Crystal record: Sc3GaIn2N6 (Pm)

Sc3GaIn2N6 was built from Sc2InN3 (P21/m; itself made from ScN by substitution) by replacing 25% of the Sc by Ga in an ordered pattern.

Structure relaxed by PBEsol in the program Quantum ESPRESSO. Also run on that structure: the hybrid HSE06 (VASP). Relaxed separately: the machine-learned potential PET-OMat-S.

Computing times, on virtual CPUs of a shared server
Method | k-points | One run
PBEsol (Quantum ESPRESSO) | 5×9×4 | 2.8 min on 8 CPUs
HSE06 (VASP) | 3×5×2 | not given
PET-OMat-S | n/a | under 1 s on 1 CPU
One run is the wall time to compute the 12-atom cell from scratch, at fixed geometry with those k-points, plus any analysis of its bands, orbitals and charges, which differs between methods.

Monoclinic, Pm (No. 6), with a = 5.472 Å, b = 3.186 Å, c = 7.810 Å, β = 91.0°
N 1b (0.591, 1/2, 0.340), 1b (0.242, 1/2, 0.995), 1a (0.402, 0, 0.652), 1b (0.923, 1/2, 0.662), 1a (0.083, 0, 0.342), 1a (0.765, 0, 0.004)
Ga 1b (0.239, 1/2, 0.502)
Sc 1b (0.922, 1/2, 0.169), 1a (0.086, 0, 0.829), 1a (0.744, 0, 0.500)
In 1b (0.585, 1/2, 0.832), 1a (0.417, 0, 0.172)

Sc has 6 N at 2.18 to 2.27 Å; In has 6 N at 2.26 to 2.33 Å; Ga has 6 N at 2.15 to 2.32 Å.

Property | Method and value
Band gap (eV) | PBEsol gives 1.46, HSE06 gives 2.67
Formation energy (eV/atom) | PBEsol gives −0.979, PET-OMat-S gives −0.851
Volume per atom (Å³) | PBEsol gives 11.34, PET-OMat-S gives 11.80
Bulk modulus (GPa) | PET-OMat-S gives 154
Harmonic-mean electron mass (m_e) | PBEsol gives 0.301

In PBEsol the gap is indirect; the valence edge is mainly N p.

At 0 K, PET-OMat-S finds no imaginary vibration in a supercell of 24 atoms.